Crystal record: Cr2MnAs (I-4)

The starting structure is that of Fe2NiP (I-4), with Ni replaced by Mn, Fe replaced by Cr, and P replaced by As.

Method
VASP relaxed the atoms and the lattice in PBE, with PBE PAW potentials (Cr_pv, Mn_pv, As), a 520 eV cutoff, Gaussian smearing of 0.1 eV and 6×6×6 k-points along the computed cell's own vectors. The spins are collinear and spin–orbit coupling is left out, so no moment has an orbital part. An atom's moment is the part within a sphere round it, so the atoms' moments needn't add up to the cell's. In a test, such moments on V to Ni lay typically 0.2 to 0.4 μB from measured ordered moments. In a test, a search of spin orders like the one below ended with antiparallel spins for three in four known antiferromagnets, and with parallel ones for seven in eight ferromagnets.

Computing times, on virtual CPUs of a shared server
Method | k-points | Work | Runs | Total CPU time
PBE (VASP) | 6×6×6 | 1 cell of 16 atoms, relaxed | 6 | 9.1 h
A total includes any relaxation, mostly from another method's geometry, and further runs for band edges, spin states, other properties or references, whose cells and meshes can differ.

The PBE formation energy is against the pure elements, each relaxed by the same method, and has no fitted corrections. In a test on known compounds, such values lay typically 0.05 eV per atom from measured enthalpies, and over 0.18 in one case of ten. It doesn't show whether the crystal is stable against other compounds.

Results
Property | Method and value
Net spin moment of the 16-atom cell | PBE gives 3.73 μB
Formation energy | PBE gives 0.000 eV/atom
Volume | PBE gives 12.92 Å³ per atom

In PBE the state given has antiparallel spins that don't cancel, and no gap or one of under 0.1 eV. Its spins started with sizes of 3 μB on Cr and 4 μB on Mn. The crystal was first relaxed from a start with parallel spins, and two other patterns of signs were then tried at that geometry. The first state is the one given. The nearest other had antiparallel spins that don't cancel, with a net moment of 2.39 μB for this cell, and lay within 1 meV per atom of Cr or Mn of it, above or below. So small a difference leaves the true order open. The relaxation kept the symmetry of the atoms and their starting spins. Any distortions of under 0.02 Å were then averaged out.

Structure
The crystal is tetragonal, I-4 (No. 82), with a = 9.323 Å, c = 4.757 Å. These and the sites are of the conventional cell, and the computed one has 16 atoms.

Element | Site | Position | Spin moment in PBE (μB)
Cr | 8g | 0.0700, 0.0919, 0.2379 | 0.09
Cr | 8g | 0.0333, 0.6557, 0.0010 | −1.41
Mn | 8g | 0.3340, 0.2845, 0.2798 | 2.24
As | 8g | 0.2071, 0.4566, 0.0010 | 0.01